Crystal record: Ag5FeF8 (R-3m)

The starting structure is that of Li5CuF8 (R-3m), with Cu replaced by Fe, and Li replaced by Ag.

VASP relaxed the atoms and the lattice in PBE+U, with PBE PAW potentials (F, Fe_pv, Ag), a 520 eV cutoff, Gaussian smearing of 0.05 eV, U = 5.3 eV on Fe d and 4×4×4 k-points along the computed cell's own vectors. r2SCAN was run once at that geometry, with no U, from the same starting spins. The spins are collinear and spin–orbit coupling is left out, so no moment has an orbital part. An atom's moment is the part within a sphere round it, so the atoms' moments needn't add up to the cell's. In a test, such moments on V to Ni lay typically 0.2 to 0.4 μB from measured ordered moments. In a test, a search of spin orders like the one below ended with antiparallel spins for three in four known antiferromagnets, and with parallel ones for seven in eight ferromagnets.

Computing times, on virtual CPUs of a shared server
Method | k-points | Work | Runs | Total CPU time
PBE+U (VASP) | 4×4×4 | 1 cell of 14 atoms, relaxed | 6 | 4.6 h
r2SCAN (VASP) | 4×4×4 | 1 cell of 14 atoms, fixed geometry | 1 | 50 min
A total includes any relaxation, mostly from another method's geometry, and further runs for band edges, spin states, other properties or references, whose cells and meshes can differ.

A machine-learned potential finds that the relaxed structure, once disturbed, distorts and gains about 9 meV per atom or more. The PBE+U formation energy is against the pure elements, each relaxed by the same method but with no U on Fe. It includes the fitted corrections of Wang et al. (2021) that the Materials Project uses: −0.462 eV for each F and −2.256 eV for each Fe. In a test on known compounds, such values lay typically 0.05 eV per atom from measured enthalpies, and over 0.18 in one case of ten. It doesn't show whether the crystal is stable against other compounds.

The crystal is trigonal (R-3m). Its 14-atom cell in extended XYZ format, in Å:
14
Lattice="3.3637 1.942 6.1812 -3.3637 1.942 6.1812 0 -3.8841 6.1812" pbc="T T T"
F 0 1.595 10.436
F 0 0 13.617
F 1.381 -0.798 10.436
F 1.381 0.798 8.108
F -1.381 -0.798 10.436
F -1.381 0.798 8.108
F 0 0 4.927
F 0 -1.595 8.108
Fe 0 0 9.272
Ag 0 0 15.97
Ag -1.682 -0.971 6.181
Ag 1.682 -0.971 6.181
Ag 0 0 2.573
Ag 0 1.942 6.181

Spin moments in μB, in the same order of atoms:
PBE+U: 0.08 0.00 0.08 0.08 0.08 0.08 0.00 0.08 4.41 0.01 0.00 0.00 0.01 0.00
r2SCAN: 0.10 0.00 0.10 0.10 0.10 0.10 0.00 0.10 4.26 0.02 0.01 0.01 0.02 0.01

Net spin moment of the 14-atom cell: PBE+U gives 5.00 μB, r2SCAN gives 5.00 μB
Formation energy: PBE+U gives −1.606 eV/atom
Volume: PBE+U gives 17.31 Å³ per atom

In PBE+U the state given has parallel spins, and a gap at the computed k-points. Its spins started with sizes of 5 μB on Fe. The crystal was first relaxed from a start with parallel spins, and two other patterns of signs were then tried at that geometry. The first state is the one given. The nearest other had antiparallel spins that cancel, and lay within 1 meV per atom of Fe of it, above or below. So small a difference leaves the true order open. The relaxation kept the symmetry of the atoms and their starting spins. Any distortions of under 0.02 Å were then averaged out.